Mg4ZnSeTe4 (I-4m2)

Mg4ZnSeTe4 was built from Cd4ZnSeTe4 (I-4m2; itself made from CdTe by substitution) by replacing Cd by Mg.

Method
VASP relaxed the cell in PBEsol, with PBE PAW potentials (Mg, Zn, Se, Te), a 450 eV cutoff, Gaussian smearing of 0.02 eV. That geometry also served for the hybrid HSE06 (VASP). A copy was also relaxed with the machine-learned potential PET-OMAD-S.

Computing times, on virtual CPUs of a shared AMD EPYC server
Method | k-points | One run
PBEsol (VASP) | 6×6×6 | 2.7 min on 1 CPU
r2SCAN (VASP) | 6×6×6 | 2.9 min on 6 CPUs
HSE06 (VASP) | 3×3×3 | 2.3 min on 6 CPUs
r2SCANh (VASP) | 3×3×3 | 2.1 min on 6 CPUs
PET-OMAD-S | n/a | under 1 s on 1 CPU
One run is the wall time to compute the 10-atom cell from scratch, at fixed geometry with those k-points, plus any analysis of its bands, orbitals and charges, which differs between methods.

Spin-orbit coupling is left out of the properties listed below, though the crystal holds Te.

Properties
Property | Method and value
Band gap (eV) | PBEsol gives 1.77, HSE06 gives 2.75
Formation energy (eV/atom) | PBEsol gives −0.799, PET-OMAD-S gives −0.805
Volume per atom (Å³) | PBEsol gives 30.73, PET-OMAD-S gives 30.71
Bulk modulus (GPa) | PBEsol gives 41, PET-OMAD-S gives 39

In PBEsol the gap is direct; the valence edge is mainly Te p; the conduction edge is mainly Te s, Zn s and Mg s. VdW-DF2 in the program VASP disagrees on the volume per atom, giving 33.38 Å³. r2SCAN in the program VASP disagrees on the formation energy, giving −1.024 eV/atom.

Stability
At 0 K, PBEsol finds no imaginary vibration at the zone centre.

Structure
The crystal is tetragonal (I-4m2). Its primitive cell in extended XYZ format, in Å:
10
Lattice="0 -4.4264 0 -4.4264 0 0 2.2132 -2.2132 -15.6865" pbc="T T T"
Zn 0 0 0
Se -2.213 -4.426 -7.843
Mg 0 -4.426 -12.545
Mg -2.213 -2.213 -3.141
Mg 0 -4.426 -6.466
Mg -2.213 -2.213 -9.221
Te -2.213 -4.426 -1.466
Te 0 -2.213 -4.805
Te 0 -2.213 -10.881
Te -2.213 -4.426 -14.22